Relaxed structures: MgGa2SeS2Te

In MgGa2SeS2Te, every Ga atom was replaced by Al, Sc or In. Each began in the structure of MgGa2SeS2Te, and the atoms and the lattice relaxed within its symmetry.

MgAl2SeS2Te (P1), relaxed in PBEsol:
7
Lattice="-0.1736 -0.0024 5.6446 5.8966 0.0229 -0.0536 -2.7203 5.2459 -2.7425" pbc="T T T"
Se 1.575 3.836 -1.474
Al 3.02 2.493 -0.123
Al 0.242 5.255 -0.065
Mg 0.011 0.109 0.002
S 1.702 1.347 1.335
Te -1.171 3.683 1.461
S 4.174 1.329 4.087

MgSc2SeS2Te (P1), relaxed in PBEsol:
7
Lattice="-0.1554 0.0163 5.9903 5.819 -0.0451 -0.0413 -2.7557 5.7563 -2.9022" pbc="T T T"
Se 1.513 4.248 -1.563
Sc 2.93 2.688 -0.136
S 1.532 1.373 1.359
Te -1.204 4.098 1.61
Sc 2.952 0.07 2.846
S 4.247 1.375 4.448
Mg -0.145 0.037 5.949

MgIn2SeS2Te (P1), relaxed in PBEsol:
7
Lattice="-0.163 0.0192 5.7597 5.9631 0.0115 -0.0417 -2.7691 5.7103 -2.7854" pbc="T T T"
Se 1.589 4.203 -1.655
In 3.064 2.756 -0.1
Mg 0.022 0.105 -0.035
In 0.198 5.683 -0.028
S 1.525 1.457 1.374
Te -1.171 4.003 1.695
S 4.403 1.456 4.164

MgIn2SeS2Te (P1), held on the lattice of MgGa2SeS2Te, relaxed in r2SCAN:
7
Lattice="-0.1744 0.0037 5.6693 5.9183 0.0156 -0.054 -2.7371 5.335 -2.7489" pbc="T T T"
Se 1.545 3.864 -1.717
In 3.039 2.571 -0.123
Mg 0.014 0.112 0.006
In 0.221 5.287 -0.049
S 1.481 1.415 1.399
Te -1.169 3.722 1.685
S 4.433 1.38 4.062

MgIn2SeS2Te (P1), held on the lattice of MgGa2SeS2Te, relaxed in PBEsol:
7
Lattice="-0.1724 0.0002 5.6053 5.8832 0.0158 -0.0524 -2.721 5.2858 -2.7216" pbc="T T T"
Se 1.501 3.792 -1.742
In 3.021 2.557 -0.122
In 0.219 5.231 -0.056
Mg 0.013 0.112 0.012
S 1.453 1.436 1.417
Te -1.127 3.653 1.699
S 4.429 1.392 3.988
